Relaxed structures from a DFT study of Ge on C's site in SiC (F-43m); neutral

They can include metastable forms, forms that only their symmetry keeps from distorting, and reference structures, such as a clean host or a free molecule. Many lattices were held, and may come from another functional.

A supercell with the defect (31 C, 1 Ge and 32 Si atoms), relaxed in r2SCAN:
64
Lattice="0 8.7081 0 -8.7081 0 0 0 0 8.7081" pbc="T T T"
Ge -7.621 1.088 1.089
C -3.266 1.088 1.089
C -5.39 3.318 1.089
C -1.143 3.318 1.09
C -7.621 5.442 1.089
C -3.266 5.442 1.089
C -5.39 7.565 1.09
C -1.143 7.565 1.089
Si -4.346 2.181 2.179
Si -6.528 4.362 2.179
Si -2.202 4.381 2.178
Si -4.327 6.506 2.178
Si -0.002 6.525 2.179
Si -2.183 8.706 2.179
Si -0.158 2.337 2.335
Si -6.371 8.55 2.335
C -5.39 1.087 3.32
C -1.143 1.088 3.32
C -7.621 3.318 3.32
C -3.268 3.27 3.272
C -5.438 5.44 3.272
C -1.095 5.443 3.272
C -7.62 7.565 3.32
C -3.265 7.613 3.272
Si -4.327 -0.001 4.379
Si -6.528 2.181 4.36
Si -2.202 2.18 4.379
Si -4.352 4.356 4.354
Si -0.001 4.381 4.379
Si -6.529 6.506 4.379
Si -2.177 6.531 4.354
Si -0.002 8.706 4.36
C -7.621 1.088 5.443
C -3.266 1.088 5.443
C -5.438 3.27 5.442
C -1.095 3.27 5.445
C -7.621 5.442 5.443
C -3.266 5.442 5.443
C -5.438 7.613 5.445
C -1.095 7.613 5.442
Si -2.202 -0.001 6.504
Si -4.327 2.18 6.504
Si -0.002 2.181 6.523
Si -6.529 4.381 6.504
Si -2.177 4.356 6.529
Si -4.352 6.531 6.529
Si -0.001 6.506 6.504
Si -6.528 8.706 6.523
C -5.39 1.088 7.567
C -1.143 1.087 7.567
C -7.62 3.318 7.567
C -3.265 3.27 7.615
C -5.438 5.443 7.615
C -1.095 5.44 7.615
C -7.621 7.565 7.567
C -3.268 7.613 7.615
Si -6.371 2.337 8.548
Si -0.158 8.55 8.548
Si -2.183 2.181 8.705
Si -4.327 4.381 8.706
Si -0.002 4.362 8.705
Si -6.528 6.525 8.705
Si -2.202 6.506 8.706
Si -4.346 8.706 8.705

A supercell with the defect (107 C, 1 Ge and 108 Si atoms), relaxed in r2SCAN:
216
Lattice="0 13.0622 0 -13.0622 0 0 0 0 13.0622" pbc="T T T"
Ge -11.974 1.089 1.088
C -7.617 1.088 1.089
C -3.269 1.088 1.089
C -9.736 3.327 1.087
C -5.443 3.268 1.089
C -1.15 3.327 1.09
C -11.974 5.445 1.089
C -7.597 5.466 1.09
C -3.289 5.466 1.087
C -9.794 7.619 1.089
C -5.443 7.62 1.089
C -1.091 7.62 1.089
C -11.974 9.794 1.089
C -7.597 9.773 1.087
C -3.289 9.773 1.09
C -9.735 11.912 1.09
C -1.15 11.913 1.087
C -5.443 11.971 1.089
Si -8.696 2.18 2.18
Si -4.356 2.18 2.18
Si -10.882 4.366 2.18
Si -6.526 4.36 2.179
Si -2.216 4.393 2.18
Si -8.702 6.536 2.179
Si -4.364 6.541 2.179
Si -0.003 6.534 2.18
Si -10.882 8.706 2.18
Si -6.521 8.698 2.179
Si -2.183 8.704 2.179
Si -8.669 10.846 2.18
Si -4.359 10.879 2.179
Si -0.003 10.873 2.18
Si -6.529 13.059 2.18
Si -2.189 13.059 2.18
Si -0.164 2.342 2.341
Si -10.72 12.898 2.341
C -9.735 1.087 3.327
C -5.443 1.088 3.268
C -1.15 1.09 3.327
C -11.975 3.327 3.327
C -7.613 3.27 3.27
C -3.277 3.274 3.274
C -9.792 5.449 3.27
C -5.443 5.447 3.27
C -1.097 5.453 3.274
C -11.974 7.62 3.268
C -7.615 7.619 3.27
C -3.27 7.62 3.27
C -9.788 9.786 3.274
C -5.442 9.792 3.27
C -1.093 9.79 3.27
C -11.973 11.913 3.327
C -7.609 11.965 3.274
C -3.272 11.969 3.27
Si -10.882 2.18 4.366
Si -6.526 2.18 4.36
Si -2.216 2.181 4.393
Si -8.705 4.357 4.357
Si -4.36 4.361 4.361
Si -0.003 4.393 4.393
Si -10.883 6.536 4.36
Si -6.53 6.532 4.358
Si -2.184 6.538 4.361
Si -8.701 8.702 4.361
Si -4.355 8.708 4.358
Si -0.002 8.704 4.36
Si -10.882 10.846 4.393
Si -6.524 10.879 4.361
Si -2.179 10.883 4.357
Si -8.669 13.059 4.393
Si -4.359 13.06 4.36
Si -0.003 13.059 4.366
C -11.974 1.088 5.446
C -9.792 3.27 5.449
C -5.443 3.27 5.448
C -7.618 5.444 5.445
C -3.269 5.446 5.446
C -9.792 7.619 5.448
C -5.443 7.62 5.445
C -1.093 7.62 5.448
C -7.616 9.793 5.446
C -3.268 9.795 5.445
C -5.442 11.969 5.448
C -1.093 11.969 5.449
C -7.597 1.09 5.466
C -3.289 1.087 5.466
C -1.097 3.274 5.454
C -11.972 5.466 5.466
C -11.975 9.773 5.466
C -9.788 11.965 5.454
Si -8.702 2.18 6.536
Si -4.364 2.179 6.541
Si -0.003 2.18 6.533
Si -10.883 4.36 6.536
Si -6.53 4.358 6.532
Si -2.184 4.361 6.537
Si -8.704 6.532 6.532
Si -4.356 6.533 6.533
Si -0.002 6.541 6.541
Si -10.883 8.698 6.541
Si -6.529 8.706 6.533
Si -2.181 8.708 6.532
Si -8.701 10.879 6.537
Si -4.355 10.881 6.532
Si -0.002 10.879 6.536
Si -10.882 13.059 6.533
Si -6.521 13.06 6.541
Si -2.183 13.06 6.536
C -9.794 1.088 7.62
C -5.443 1.088 7.62
C -1.091 1.088 7.62
C -11.974 3.268 7.62
C -7.615 3.27 7.619
C -3.271 3.27 7.62
C -9.792 5.447 7.619
C -5.443 5.445 7.62
C -1.093 5.447 7.62
C -11.974 7.62 7.62
C -7.617 7.62 7.62
C -3.268 7.62 7.62
C -9.792 9.792 7.62
C -5.443 9.794 7.62
C -1.093 9.792 7.619
C -11.974 11.971 7.62
C -7.615 11.969 7.62
C -3.27 11.969 7.619
Si -10.882 2.18 8.706
Si -6.521 2.179 8.698
Si -2.183 2.18 8.703
Si -8.701 4.361 8.702
Si -4.355 4.358 8.707
Si -0.002 4.36 8.703
Si -10.883 6.541 8.698
Si -6.529 6.533 8.706
Si -2.181 6.532 8.707
Si -8.704 8.708 8.707
Si -4.356 8.706 8.706
Si -0.002 8.698 8.698
Si -10.883 10.879 8.703
Si -6.53 10.881 8.707
Si -2.184 10.879 8.702
Si -8.702 13.06 8.703
Si -4.364 13.06 8.698
Si -0.003 13.059 8.706
C -11.974 1.088 9.794
C -7.597 1.087 9.774
C -3.289 1.09 9.774
C -9.789 3.274 9.786
C -5.442 3.27 9.792
C -1.093 3.27 9.79
C -7.616 5.446 9.793
C -3.268 5.444 9.795
C -11.975 5.466 9.774
C -9.792 7.62 9.792
C -5.443 7.62 9.794
C -1.093 7.619 9.792
C -11.972 9.773 9.774
C -7.618 9.795 9.795
C -3.269 9.793 9.793
C -9.792 11.969 9.79
C -5.443 11.969 9.792
C -1.097 11.965 9.786
Si -8.669 2.181 10.846
Si -10.882 4.393 10.846
Si -0.003 10.846 10.846
Si -2.216 13.059 10.846
Si -4.359 2.18 10.879
Si -0.003 2.18 10.873
Si -6.525 4.361 10.878
Si -2.18 4.357 10.882
Si -8.701 6.538 10.878
Si -4.355 6.532 10.881
Si -0.002 6.536 10.879
Si -10.883 8.703 10.879
Si -6.53 8.708 10.881
Si -2.184 8.702 10.878
Si -8.705 10.883 10.882
Si -4.36 10.879 10.878
Si -10.882 13.059 10.873
Si -6.526 13.06 10.879
C -9.736 1.09 11.913
C -1.15 1.087 11.912
C -11.973 3.327 11.913
C -11.975 11.912 11.912
C -5.443 1.088 11.971
C -7.609 3.274 11.966
C -3.272 3.27 11.969
C -5.442 5.447 11.969
C -1.093 5.449 11.969
C -9.789 5.453 11.966
C -11.974 7.619 11.971
C -7.615 7.62 11.969
C -3.271 7.619 11.969
C -9.792 9.79 11.969
C -5.443 9.792 11.969
C -1.097 9.786 11.966
C -7.613 11.969 11.969
C -3.277 11.965 11.966
Si -10.721 2.342 12.898
Si -0.164 12.898 12.898
Si -6.529 2.18 13.059
Si -2.189 2.18 13.059
Si -8.669 4.393 13.059
Si -4.359 4.36 13.06
Si -0.003 4.366 13.059
Si -10.882 6.533 13.059
Si -6.521 6.541 13.06
Si -2.183 6.536 13.06
Si -8.702 8.703 13.06
Si -4.364 8.698 13.06
Si -0.003 8.706 13.059
Si -2.216 10.846 13.059
Si -10.882 10.873 13.059
Si -6.526 10.879 13.06
Si -8.696 13.059 13.059
Si -4.356 13.059 13.059

A supercell with the defect (31 C, 1 Ge and 32 Si atoms), relaxed in HSE06 with r2SCAN's correction to the forces for the k-mesh:
64
Lattice="0 8.6873 0 -8.6873 0 0 0 0 8.6873" pbc="T T T"
Ge -7.602 1.085 1.087
C -3.259 1.085 1.087
C -5.377 3.31 1.087
C -1.14 3.31 1.087
C -7.602 5.429 1.087
C -3.259 5.429 1.087
C -5.377 7.547 1.087
C -1.14 7.547 1.087
Si -4.336 2.175 2.173
Si -6.512 4.351 2.173
Si -2.197 4.371 2.173
Si -4.317 6.49 2.173
Si -0.001 6.51 2.173
Si -2.178 8.686 2.173
Si -0.159 2.333 2.331
Si -6.354 8.528 2.331
C -5.377 1.085 3.312
C -1.14 1.085 3.312
C -7.602 3.31 3.312
C -3.26 3.262 3.264
C -5.425 5.427 3.264
C -1.092 5.43 3.264
C -7.602 7.547 3.312
C -3.257 7.595 3.264
Si -6.512 2.175 4.35
Si -4.342 4.346 4.344
Si -2.172 6.515 4.344
Si -0.001 8.686 4.349
Si -2.197 2.175 4.369
Si -0.001 4.371 4.369
Si -6.513 6.49 4.369
Si -4.317 8.686 4.369
C -7.602 1.085 5.431
C -3.259 1.085 5.431
C -5.425 3.262 5.429
C -1.092 3.262 5.432
C -7.602 5.429 5.431
C -3.259 5.429 5.431
C -5.425 7.595 5.432
C -1.092 7.595 5.429
Si -4.317 2.175 6.488
Si -0.001 2.175 6.508
Si -2.172 4.346 6.513
Si -6.513 4.371 6.488
Si -4.342 6.515 6.513
Si -0.001 6.49 6.488
Si -6.512 8.686 6.508
Si -2.197 8.686 6.488
C -5.377 1.085 7.549
C -1.14 1.085 7.549
C -7.603 3.31 7.549
C -7.602 7.547 7.549
C -3.257 3.262 7.597
C -5.425 5.43 7.597
C -1.092 5.427 7.597
C -3.26 7.595 7.597
Si -6.354 2.333 8.526
Si -0.159 8.528 8.526
Si -2.178 2.175 8.684
Si -4.317 4.371 8.685
Si -0.001 4.351 8.684
Si -6.512 6.51 8.684
Si -2.197 6.49 8.684
Si -4.336 8.686 8.684

A supercell with the defect (31 C, 1 Ge and 32 Si atoms), relaxed in PBEsol with r2SCAN's correction to the forces for the k-mesh:
64
Lattice="0 8.7165 0 -8.7165 0 0 0 0 8.7165" pbc="T T T"
Ge -7.628 1.089 1.09
C -3.27 1.089 1.091
C -5.395 3.322 1.092
C -1.145 3.322 1.089
C -7.628 5.447 1.091
C -3.27 5.447 1.09
C -5.394 7.572 1.089
C -1.145 7.572 1.092
Si -4.351 2.182 2.181
Si -6.534 4.366 2.181
Si -2.205 4.386 2.18
Si -4.331 6.512 2.18
Si -0.002 6.532 2.181
Si -2.185 8.715 2.181
Si -0.163 2.344 2.342
Si -6.372 8.553 2.342
C -5.394 1.09 3.324
C -1.145 1.087 3.324
C -7.626 3.322 3.324
C -3.271 3.273 3.275
C -5.444 5.445 3.275
C -1.096 5.448 3.275
C -7.63 7.572 3.324
C -3.268 7.621 3.275
Si -6.534 2.182 4.364
Si -2.205 2.182 4.384
Si -4.356 4.361 4.359
Si -0.001 4.386 4.384
Si -6.534 6.512 4.384
Si -2.179 6.537 4.358
Si -4.331 8.715 4.384
Si -0.002 8.715 4.364
C -7.628 1.089 5.449
C -3.27 1.089 5.449
C -5.444 3.273 5.448
C -7.628 5.447 5.449
C -3.27 5.447 5.449
C -1.096 7.621 5.447
C -1.096 3.273 5.45
C -5.444 7.621 5.45
Si -4.331 2.182 6.51
Si -0.002 2.182 6.53
Si -6.534 4.386 6.51
Si -2.179 4.361 6.535
Si -4.356 6.537 6.535
Si -0.001 6.512 6.51
Si -6.534 8.715 6.53
Si -2.205 8.715 6.51
C -5.395 1.087 7.574
C -1.145 1.09 7.574
C -7.629 3.322 7.574
C -3.268 3.273 7.623
C -5.444 5.448 7.623
C -1.096 5.445 7.623
C -7.626 7.572 7.574
C -3.271 7.621 7.623
Si -6.371 2.345 8.551
Si -0.163 8.553 8.551
Si -2.185 2.182 8.713
Si -4.331 4.386 8.713
Si -0.002 4.366 8.713
Si -6.534 6.532 8.713
Si -2.205 6.512 8.713
Si -4.351 8.715 8.713
